Relaxed structures: DyFeSi

In DyFeSi, a fraction x of the Dy atoms was replaced by La. Every composition used one cell of 12 atoms with 4 of these sites, and the atoms and the lattice relaxed.

DyFeSi (P4/nmm), spin-polarized, relaxed in PBEsol (VASP):
{"group": "P4/nmm", "origin": 2, "cell": {"a": 3.972, "c": 6.425}, "sites": [["Dy", "2c", 0.25, 0.25, 0.6807], ["Fe", "2a", 0.25, 0.75, 0], ["Si", "2c", 0.25, 0.25, 0.1817]]}

DyFeSi (P4/nmm), spin-polarized, relaxed in PBEsol+U (our DFT code) (doubtful: the run may have ended in a false, metastable or unconverged electronic or spin state):
{"group": "P4/nmm", "origin": 2, "cell": {"a": 4.017, "c": 6.612}, "sites": [["Dy", "2c", 0.25, 0.25, 0.6767], ["Fe", "2a", 0.25, 0.75, 0], ["Si", "2c", 0.25, 0.25, 0.1653]]}

LaFeSi (P4/nmm), relaxed in PBEsol (VASP):
{"group": "P4/nmm", "origin": 2, "cell": {"a": 4.048, "c": 7.025}, "sites": [["Fe", "2a", 0.25, 0.75, 0], ["La", "2c", 0.25, 0.25, 0.3121], ["Si", "2c", 0.25, 0.25, 0.8431]]}

LaFeSi (P4/nmm), relaxed in PBEsol+U (our DFT code):
{"group": "P4/nmm", "origin": 2, "cell": {"a": 4.044, "c": 7.037}, "sites": [["Fe", "2a", 0.25, 0.75, 0], ["La", "2c", 0.25, 0.25, 0.6879], ["Si", "2c", 0.25, 0.25, 0.1565]]}
